Relaxed structures: ZrWMo2Se2Te6

Hydrostatic pressure was applied to ZrWMo2Se2Te6. The atoms and the lattice relaxed at each pressure.

ZrWMo2Se2Te6 (Pm), relaxed in r2SCAN+rVV10 (VASP):
{"group": "Pm", "cell": {"a": 6.185, "b": 3.555, "c": 14.043, "beta": 90.09}, "sites": [["Mo", "1a", 0.331, 0, 0.7535], ["Mo", "1b", 0.8442, 0.5, 0.7543], ["Se", "1b", 0.1716, 0.5, 0.8657], ["Se", "1b", 0.8174, 0.5, 0.3622], ["Te", "1a", 0.3349, 0, 0.112], ["Te", "1a", 0.342, 0, 0.3932], ["Te", "1a", 0.6701, 0, 0.8805], ["Te", "1a", 0.6703, 0, 0.6281], ["Te", "1b", 0.1699, 0.5, 0.6236], ["Te", "1b", 0.8181, 0.5, 0.1216], ["W", "1a", 0.6525, 0, 0.2514], ["Zr", "1b", 0.1779, 0.5, 0.2539]]}

ZrWMo2Se2Te6 (Pm), relaxed in LDA (SIESTA):
{"group": "Pm", "cell": {"a": 6.108, "b": 3.485, "c": 13.633, "beta": 90.09}, "sites": [["Mo", "1a", 0.3308, 0, 0.7546], ["Mo", "1b", 0.8435, 0.5, 0.7553], ["Se", "1b", 0.1705, 0.5, 0.8721], ["Se", "1b", 0.82, 0.5, 0.3671], ["Te", "1a", 0.334, 0, 0.1058], ["Te", "1a", 0.3428, 0, 0.3977], ["Te", "1a", 0.669, 0, 0.8865], ["Te", "1a", 0.6695, 0, 0.6233], ["Te", "1b", 0.1683, 0.5, 0.6192], ["Te", "1b", 0.8227, 0.5, 0.1152], ["W", "1a", 0.6551, 0, 0.2505], ["Zr", "1b", 0.1737, 0.5, 0.2528]]}

ZrWMo2Se2Te6 (Pm), at 2 GPa, relaxed in rev-vdW-DF2 (VASP):
{"group": "Pm", "cell": {"a": 6.113, "b": 3.475, "c": 13.569, "beta": 90.11}, "sites": [["Mo", "1a", 0.3317, 0, 0.7542], ["Mo", "1b", 0.8442, 0.5, 0.7548], ["Se", "1b", 0.171, 0.5, 0.8725], ["Se", "1b", 0.8194, 0.5, 0.369], ["Te", "1a", 0.3336, 0, 0.1042], ["Te", "1a", 0.3425, 0, 0.4], ["Te", "1a", 0.6699, 0, 0.887], ["Te", "1a", 0.6704, 0, 0.6216], ["Te", "1b", 0.1683, 0.5, 0.6179], ["Te", "1b", 0.8222, 0.5, 0.1146], ["W", "1a", 0.6545, 0, 0.2511], ["Zr", "1b", 0.1725, 0.5, 0.253]]}

ZrWMo2Se2Te6 (Pm), at 2 GPa, relaxed in r2SCAN+rVV10 (VASP):
{"group": "Pm", "cell": {"a": 6.13, "b": 3.524, "c": 13.597, "beta": 90.17}, "sites": [["Mo", "1a", 0.3311, 0, 0.7538], ["Mo", "1b", 0.844, 0.5, 0.7544], ["Se", "1b", 0.1717, 0.5, 0.8699], ["Se", "1b", 0.8187, 0.5, 0.3667], ["Te", "1a", 0.334, 0, 0.1072], ["Te", "1a", 0.3415, 0, 0.3973], ["Te", "1a", 0.6702, 0, 0.6235], ["Te", "1a", 0.6708, 0, 0.8846], ["Te", "1b", 0.1689, 0.5, 0.6195], ["Te", "1b", 0.8186, 0.5, 0.1178], ["W", "1a", 0.6527, 0, 0.2516], ["Zr", "1b", 0.1778, 0.5, 0.2537]]}

ZrWMo2Se2Te6 (Pm), at 2 GPa, relaxed in LDA (SIESTA):
{"group": "Pm", "cell": {"a": 6.063, "b": 3.45, "c": 13.345, "beta": 90.16}, "sites": [["Mo", "1a", 0.3308, 0, 0.7544], ["Mo", "1b", 0.8432, 0.5, 0.7549], ["Se", "1b", 0.1701, 0.5, 0.8749], ["Se", "1b", 0.8217, 0.5, 0.3714], ["Te", "1a", 0.3338, 0, 0.1027], ["Te", "1a", 0.3428, 0, 0.4006], ["Te", "1a", 0.6692, 0, 0.6194], ["Te", "1a", 0.6693, 0, 0.8889], ["Te", "1b", 0.167, 0.5, 0.6159], ["Te", "1b", 0.8236, 0.5, 0.1127], ["W", "1a", 0.6562, 0, 0.2512], ["Zr", "1b", 0.1722, 0.5, 0.253]]}

ZrWMo2Se2Te6 (Pm), at 4 GPa, relaxed in rev-vdW-DF2 (VASP):
{"group": "Pm", "cell": {"a": 6.081, "b": 3.416, "c": 13.382, "beta": 90.14}, "sites": [["Mo", "1a", 0.3317, 0, 0.7542], ["Mo", "1b", 0.8442, 0.5, 0.7547], ["Se", "1b", 0.17, 0.5, 0.8748], ["Se", "1b", 0.8214, 0.5, 0.3729], ["Te", "1a", 0.3339, 0, 0.1011], ["Te", "1a", 0.3432, 0, 0.4023], ["Te", "1a", 0.6694, 0, 0.889], ["Te", "1a", 0.6697, 0, 0.6189], ["Te", "1b", 0.1666, 0.5, 0.6155], ["Te", "1b", 0.8242, 0.5, 0.1119], ["W", "1a", 0.6575, 0, 0.2515], ["Zr", "1b", 0.1682, 0.5, 0.2532]]}

ZrWMo2Se2Te6 (Pm), at 4 GPa, relaxed in r2SCAN+rVV10 (VASP):
{"group": "Pm", "cell": {"a": 6.083, "b": 3.498, "c": 13.312, "beta": 90.21}, "sites": [["Mo", "1a", 0.3312, 0, 0.754], ["Mo", "1b", 0.8437, 0.5, 0.7545], ["Se", "1b", 0.1716, 0.5, 0.8728], ["Se", "1b", 0.8196, 0.5, 0.3699], ["Te", "1a", 0.3335, 0, 0.104], ["Te", "1a", 0.3409, 0, 0.3999], ["Te", "1a", 0.6702, 0, 0.6205], ["Te", "1a", 0.6713, 0, 0.8873], ["Te", "1b", 0.1684, 0.5, 0.6168], ["Te", "1b", 0.8192, 0.5, 0.1151], ["W", "1a", 0.653, 0, 0.2517], ["Zr", "1b", 0.1773, 0.5, 0.2536]]}

ZrWMo2Se2Te6 (Pm), at 4 GPa, relaxed in LDA (SIESTA):
{"group": "Pm", "cell": {"a": 6.039, "b": 3.391, "c": 13.213, "beta": 90.15}, "sites": [["Mo", "1a", 0.331, 0, 0.7542], ["Mo", "1b", 0.8435, 0.5, 0.7545], ["Se", "1b", 0.169, 0.5, 0.8766], ["Se", "1b", 0.8233, 0.5, 0.3751], ["Te", "1a", 0.3344, 0, 0.1005], ["Te", "1a", 0.3437, 0, 0.4024], ["Te", "1a", 0.6686, 0, 0.8902], ["Te", "1a", 0.6687, 0, 0.617], ["Te", "1b", 0.1656, 0.5, 0.6138], ["Te", "1b", 0.8256, 0.5, 0.1106], ["W", "1a", 0.6596, 0, 0.2518], ["Zr", "1b", 0.1669, 0.5, 0.2534]]}

ZrWMo2Se2Te6 (Pm), at 8 GPa, relaxed in rev-vdW-DF2 (VASP):
{"group": "Pm", "cell": {"a": 6.002, "b": 3.352, "c": 13.09, "beta": 90.15}, "sites": [["Mo", "1a", 0.3317, 0, 0.7541], ["Mo", "1b", 0.8441, 0.5, 0.7543], ["Se", "1b", 0.1689, 0.5, 0.8783], ["Se", "1b", 0.823, 0.5, 0.3785], ["Te", "1a", 0.3348, 0, 0.0979], ["Te", "1a", 0.3438, 0, 0.4047], ["Te", "1a", 0.6691, 0, 0.8918], ["Te", "1a", 0.6694, 0, 0.6147], ["Te", "1b", 0.1654, 0.5, 0.6118], ["Te", "1b", 0.8257, 0.5, 0.1081], ["W", "1a", 0.6615, 0, 0.2523], ["Zr", "1b", 0.1627, 0.5, 0.2536]]}

ZrWMo2Se2Te6 (Pm), at 8 GPa, relaxed in r2SCAN+rVV10 (VASP):
{"group": "Pm", "cell": {"a": 5.996, "b": 3.444, "c": 12.986, "beta": 90.23}, "sites": [["Mo", "1a", 0.3317, 0, 0.7543], ["Mo", "1b", 0.8434, 0.5, 0.7544], ["Se", "1b", 0.1713, 0.5, 0.8765], ["Se", "1b", 0.8209, 0.5, 0.3743], ["Te", "1a", 0.3328, 0, 0.0999], ["Te", "1a", 0.3399, 0, 0.4032], ["Te", "1a", 0.6704, 0, 0.6163], ["Te", "1a", 0.6719, 0, 0.8908], ["Te", "1b", 0.1679, 0.5, 0.6134], ["Te", "1b", 0.8205, 0.5, 0.1116], ["W", "1a", 0.6539, 0, 0.252], ["Zr", "1b", 0.1755, 0.5, 0.2533]]}

ZrWMo2Se2Te6 (Pm), at 8 GPa, relaxed in LDA (SIESTA):
{"group": "Pm", "cell": {"a": 5.964, "b": 3.335, "c": 12.978, "beta": 90.14}, "sites": [["Mo", "1a", 0.3308, 0, 0.7541], ["Mo", "1b", 0.8433, 0.5, 0.7541], ["Se", "1b", 0.1679, 0.5, 0.8795], ["Se", "1b", 0.8249, 0.5, 0.3799], ["Te", "1a", 0.3352, 0, 0.0979], ["Te", "1a", 0.3441, 0, 0.4043], ["Te", "1a", 0.6682, 0, 0.8924], ["Te", "1a", 0.6685, 0, 0.6135], ["Te", "1b", 0.1645, 0.5, 0.6107], ["Te", "1b", 0.8271, 0.5, 0.1076], ["W", "1a", 0.6627, 0, 0.2525], ["Zr", "1b", 0.1629, 0.5, 0.2536]]}
